Relaxed structures: TaSi2C3

In TaSi2C3 at 6 GPa, every Ta atom was replaced by V, Hf or W. Each began in the structure of TaSi2C3, and the atoms and the lattice relaxed at 6 GPa within its symmetry.

VSi2C3 (P3m1), at 6 GPa, relaxed in r2SCAN (VASP):
{"group": "P3m1", "cell": {"a": 3.072, "c": 15.284}, "sites": [["C", "1a", 0, 0, 0.3752], ["C", "1a", 0, 0, 0.8719], ["C", "1b", "1/3", "2/3", 0.0494], ["C", "1b", "1/3", "2/3", 0.7], ["C", "1c", "2/3", "1/3", 0.2125], ["C", "1c", "2/3", "1/3", 0.5387], ["Si", "1a", 0, 0, 0.4988], ["Si", "1b", "1/3", "2/3", 0.1726], ["Si", "1c", "2/3", "1/3", 0.3358], ["Si", "1c", "2/3", "1/3", 0.6626], ["V", "1a", 0, 0, 0.9983], ["V", "1b", "1/3", "2/3", 0.8307]]}

VSi2C3 (P3m1), at 6 GPa, relaxed in PBEsol (VASP):
{"group": "P3m1", "cell": {"a": 3.07, "c": 15.223}, "sites": [["C", "1a", 0, 0, 0.3752], ["C", "1a", 0, 0, 0.8713], ["C", "1b", "1/3", "2/3", 0.0476], ["C", "1b", "1/3", "2/3", 0.7016], ["C", "1c", "2/3", "1/3", 0.2117], ["C", "1c", "2/3", "1/3", 0.5394], ["Si", "1a", 0, 0, 0.4993], ["Si", "1b", "1/3", "2/3", 0.1716], ["Si", "1c", "2/3", "1/3", 0.3356], ["Si", "1c", "2/3", "1/3", 0.6637], ["V", "1a", 0, 0, 0.9973], ["V", "1b", "1/3", "2/3", 0.8317]]}

HfSi2C3 (P3m1), at 6 GPa, relaxed in r2SCAN (VASP):
{"group": "P3m1", "cell": {"a": 3.185, "c": 16.064}, "sites": [["C", "1a", 0, 0, 0.375], ["C", "1a", 0, 0, 0.8764], ["C", "1b", "1/3", "2/3", 0.0686], ["C", "1b", "1/3", "2/3", 0.6826], ["C", "1c", "2/3", "1/3", 0.2214], ["C", "1c", "2/3", "1/3", 0.5295], ["Hf", "1a", 0, 0, 0.0104], ["Hf", "1b", "1/3", "2/3", 0.8197], ["Si", "1a", 0, 0, 0.4926], ["Si", "1b", "1/3", "2/3", 0.1842], ["Si", "1c", "2/3", "1/3", 0.3385], ["Si", "1c", "2/3", "1/3", 0.6472]]}

HfSi2C3 (P3m1), at 6 GPa, relaxed in PBEsol (VASP):
{"group": "P3m1", "cell": {"a": 3.176, "c": 16.056}, "sites": [["C", "1a", 0, 0, 0.3752], ["C", "1a", 0, 0, 0.8763], ["C", "1b", "1/3", "2/3", 0.0686], ["C", "1b", "1/3", "2/3", 0.6825], ["C", "1c", "2/3", "1/3", 0.2215], ["C", "1c", "2/3", "1/3", 0.5295], ["Hf", "1a", 0, 0, 0.0097], ["Hf", "1b", "1/3", "2/3", 0.8192], ["Si", "1a", 0, 0, 0.4928], ["Si", "1b", "1/3", "2/3", 0.1844], ["Si", "1c", "2/3", "1/3", 0.3388], ["Si", "1c", "2/3", "1/3", 0.6475]]}

WSi2C3 (P3m1), at 6 GPa, relaxed in r2SCAN (VASP):
{"group": "P3m1", "cell": {"a": 3.063, "c": 16.029}, "sites": [["C", "1a", 0, 0, 0.3761], ["C", "1a", 0, 0, 0.8777], ["C", "1b", "1/3", "2/3", 0.0673], ["C", "1b", "1/3", "2/3", 0.6877], ["C", "1c", "2/3", "1/3", 0.2208], ["C", "1c", "2/3", "1/3", 0.5321], ["Si", "1a", 0, 0, 0.4938], ["Si", "1b", "1/3", "2/3", 0.1831], ["Si", "1c", "2/3", "1/3", 0.3382], ["Si", "1c", "2/3", "1/3", 0.6499], ["W", "1a", 0, 0, 0.001], ["W", "1b", "1/3", "2/3", 0.8184]]}

WSi2C3 (P3m1), at 6 GPa, relaxed in PBEsol (VASP):
{"group": "P3m1", "cell": {"a": 3.056, "c": 16.021}, "sites": [["C", "1a", 0, 0, 0.3762], ["C", "1a", 0, 0, 0.8777], ["C", "1b", "1/3", "2/3", 0.0668], ["C", "1b", "1/3", "2/3", 0.6885], ["C", "1c", "2/3", "1/3", 0.2207], ["C", "1c", "2/3", "1/3", 0.5324], ["Si", "1a", 0, 0, 0.494], ["Si", "1b", "1/3", "2/3", 0.1828], ["Si", "1c", "2/3", "1/3", 0.3381], ["Si", "1c", "2/3", "1/3", 0.6502], ["W", "1a", 0, 0, 0.0007], ["W", "1b", "1/3", "2/3", 0.8182]]}
